BaCaC2O6 (R-3m)

BaCaC2O6 was derived from BaMgC2O6 (R32) by replacing Mg by Ca.

Structure relaxed by PBEsol in the program VASP. Also run on that structure: the hybrid HSE06@PBE (GPAW). Relaxed separately: the machine-learned potential MACE-MPA-0.

Computing times, on virtual CPUs of a shared Intel Xeon server
Method | k-points | One run
PBEsol (VASP) | 6×6×6 | not given
HSE06@PBE (GPAW) | 3×3×3 | 3.3 min on 2 CPUs
MACE-MPA-0 | n/a | under 1 s on 1 CPU
One run is the wall time to compute the 10-atom cell from scratch, at fixed geometry with those k-points, plus any analysis of its bands, orbitals and charges, which differs between methods.

A machine-learned potential finds that this structure, once disturbed, distorts and gains at least 13 meV per atom. The formation energy's elemental references include diamond-cubic C.

Property | Method and value
Band gap (eV) | PBEsol gives 4.18, HSE06@PBE gives 6.11
Formation energy (eV/atom) | PBEsol gives −2.341, MACE-MPA-0 gives −2.429
Volume per atom (Å³) | PBEsol gives 13.87, MACE-MPA-0 gives 14.67
Mean static permittivity | PBEsol gives 12.3
Bulk modulus (GPa) | PBEsol gives 65, MACE-MPA-0 gives 56
Harmonic-mean electron mass (m_e) | PBEsol gives 0.763
Harmonic-mean hole mass (m_e) | PBEsol gives 2.14
Long-wavelength refractive index | PBEsol gives 1.69
Shear modulus (GPa) | PBEsol gives 21, MACE-MPA-0 gives 20

In PBEsol the gap is direct; the valence edge is mainly O p.

The measured lattice constant a is 5.07986 Å (Seknazi et al., 2018), while PBEsol gives 5.208 Å.

At 0 K, PBEsol finds it unstable, with imaginary vibration at the zone centre (down to 105i cm⁻¹).

data_BaCaC2O6
_symmetry_space_group_name_H-M 'R-3m'
_symmetry_Int_Tables_number 166
_cell_length_a 5.208
_cell_length_b 5.208
_cell_length_c 17.714
_cell_angle_alpha 90
_cell_angle_beta 90
_cell_angle_gamma 120
loop_
_atom_site_label
_atom_site_fract_x
_atom_site_fract_y
_atom_site_fract_z
C1 0 0 0.2503
O1 0.5236 0.0471 0.0819
Ca1 0 0 0.5
Ba1 0 0 0

Ca has 6 O at 2.28 Å.